Pb2GeO4 (Pnma)

This crystal was built from Ba2SiO4 (Pnma) by replacing Ba by Pb, then replacing Si by Ge.

How was it computed?
VASP relaxed the cell in r2SCAN, with PBE PAW potentials (O, Ge_d, Pb_d), a 520 eV cutoff, Gaussian smearing of 0.02 eV. That geometry also served for the hybrid HSE06 (VASP). A copy was also relaxed with PBEsol (VASP).

Computing times, on virtual CPUs of a shared Intel Xeon server
Method | k-points | One run
r2SCAN (VASP) | 3×4×2 | not given
r2SCAN (GPAW) | 3×4×2 | 66 min on 8 CPUs
PBEsol (VASP) | 3×4×2 | not given
SCAN+rVV10 (VASP) | 3×4×2 | not given
SCAN (VASP) | 3×4×2 | not given
HSE06 (VASP) | 2×2×1 | not given
One run is the wall time to compute the 28-atom cell from scratch, at fixed geometry with those k-points, plus any analysis of its bands, orbitals and charges, which differs between methods.

A machine-learned potential finds that this structure, once disturbed, distorts and gains at least 9 meV per atom. Spin-orbit coupling is left out of the properties listed below, though the crystal holds Pb.

Where are the atoms?
data_Pb2GeO4
_symmetry_space_group_name_H-M 'Pnma'
_symmetry_Int_Tables_number 62
_cell_length_a 7.529
_cell_length_b 5.701
_cell_length_c 10.668
_cell_angle_alpha 90
_cell_angle_beta 90
_cell_angle_gamma 90
loop_
_atom_site_label
_atom_site_fract_x
_atom_site_fract_y
_atom_site_fract_z
O1 0.2355 0.25 0.5883
O2 0.023 0.25 0.105
O3 0.1992 0.513 0.3725
Ge1 0.2953 0.25 0.4271
Pb1 0.0282 0.75 0.2287
Pb2 0.3157 0.25 0.0574

What does the calculation predict?
Property | r2SCAN | HSE06 | PBEsol
Band gap (eV) | 3.32 | 4.05 | 2.75
Formation energy (eV/atom) | −1.540 | n/a | −1.432
Volume per atom (Å³) | 16.35 | n/a | 15.98
Harmonic-mean hole mass (m_e) | 1.50 | n/a | 1.32
Highest TO phonon at Γ (cm⁻¹) | n/a | n/a | 748

In r2SCAN the gap is direct; the valence edge is mainly O p and Pb s.

What is known of its stability?
At 0 K, PBEsol finds it unstable, with imaginary vibration at the zone centre (down to 63i cm⁻¹).